Crystal record: Hf3W2C4N (R3m)

Hf3W2C4N was derived from Hf3Ti2C4N (R3m; itself made from HfC by substitution) by replacing Ti by W.

The geometry is from r2SCAN (our DFT code, 500 eV cutoff) under symmetry constraints. Values from the hybrid HSE06 (our DFT code), PBEsol (our DFT code) and the machine-learned potential PET-OMAD-S follow a separate relaxation.

Computing times, on virtual CPUs of a shared AMD EPYC server
Method | k-points | One run
r2SCAN (our DFT code) | 10×10×10 | 3.1 min on 1 CPU
r2SCAN (VASP) | 10×10×10 | not given
PBEsol (our DFT code) | 10×10×10 | 1.8 min on 1 CPU
r2SCAN+D3(BJ)-ATM+SOC (our DFT code) | 10×10×10 | 3.4 min on 2 CPUs
HSE06 (our DFT code) | 10×10×10 | 61 s on 16 CPUs
PET-OMAD-S | n/a | under 1 s on 1 CPU
One run is the wall time to compute the 10-atom cell from scratch, at fixed geometry with those k-points, plus any analysis of its bands, orbitals and charges, which differs between methods.

The formation energy's elemental references include diamond-cubic C. HSE06 tends to make a metal's bands too wide and its moments too large, so a GGA is often nearer to measurement. The density of states is a broadened average over interpolated bands, and can be 20% or more from the value at the Fermi level itself.

The crystal is trigonal, R3m (No. 160, hexagonal axes), with a = 3.218 Å, c = 38.697 Å. Its sites are C 3a (0, 0, 0.2946), 3a (0, 0, 0.8981), 3a (0, 0, 0.1028), 3a (0, 0, 0.6982); N 3a (0, 0, 0.5034); W 3a (0, 0, 0.5959), 3a (0, 0, 0.2068); Hf 3a (0, 0, 0.9981), 3a (0, 0, 0.8020), 3a (0, 0, 0.4002).

Formation energy (eV/atom): r2SCAN gives −0.705, HSE06 gives −0.618, PBEsol gives −0.656, PET-OMAD-S gives −0.687
Volume per atom (Å³): r2SCAN gives 11.57, HSE06 gives 11.49, PBEsol gives 11.32, PET-OMAD-S gives 11.34
Bulk modulus (GPa): PET-OMAD-S gives 272
Density of states at E_F (states/eV per atom): r2SCAN gives 0.31, HSE06 gives 0.26, PBEsol gives 0.36

It has no band gap in r2SCAN. It has none in HSE06 either. With 14×14×14 k-points in place of 10×10×10, r2SCAN gives a density of states at E_F of 0.27 states/eV per atom.

At 0 K, PET-OMAD-S finds a vibration that is very soft or unstable.